Relaxed structures: Mg3Ag3Zn2

In Mg3Ag3Zn2, one Ag atom in 12 (8-fold site) was replaced by Pd or Au. All runs used one cell of 32 atoms, in which the atoms and the lattice relaxed.

Mg3Ag3Zn2 (P-1), relaxed in PBEsol:
{"group": "P-1", "cell": {"a": 3.543, "b": 4.343, "c": 9.17, "alpha": 76.62, "beta": 78.88, "gamma": 89.99}, "sites": [["Ag", "1e", 0.5, 0.5, 0], ["Ag", "2i", 0.3666, 0.8682, 0.2667], ["Mg", "1a", 0, 0, 0], ["Mg", "2i", 0.1279, 0.6266, 0.7443], ["Zn", "2i", 0.2477, 0.2473, 0.5046]]}

Pd substituting for Ag (8-fold site) in Mg3Ag3Zn2 (P-1), 1 in 12, relaxed in PBEsol:
{"group": "P-1", "cell": {"a": 8.264, "b": 8.272, "c": 9.173, "alpha": 87.61, "beta": 73.47, "gamma": 63.2}, "sites": [["Ag", "1c", 0, 0.5, 0], ["Ag", "2i", 0.0986, 0.9676, 0.7356], ["Ag", "2i", 0.1487, 0.2827, 0.269], ["Ag", "2i", 0.248, 0.7478, 0.0003], ["Ag", "2i", 0.3485, 0.2175, 0.7346], ["Ag", "2i", 0.4009, 0.5336, 0.2669], ["Mg", "2i", 0.0302, 0.6563, 0.2556], ["Mg", "2i", 0.1326, 0.1234, 0.0003], ["Mg", "2i", 0.2208, 0.5937, 0.7447], ["Mg", "2i", 0.2845, 0.9084, 0.2503], ["Mg", "2i", 0.3765, 0.3675, 0.0006], ["Mg", "2i", 0.4714, 0.8464, 0.7496], ["Pd", "1d", 0.5, 0, 0], ["Zn", "2i", 0.0642, 0.8149, 0.5029], ["Zn", "2i", 0.1897, 0.4374, 0.4958], ["Zn", "2i", 0.3101, 0.063, 0.5053], ["Zn", "2i", 0.4406, 0.6885, 0.4968]]}
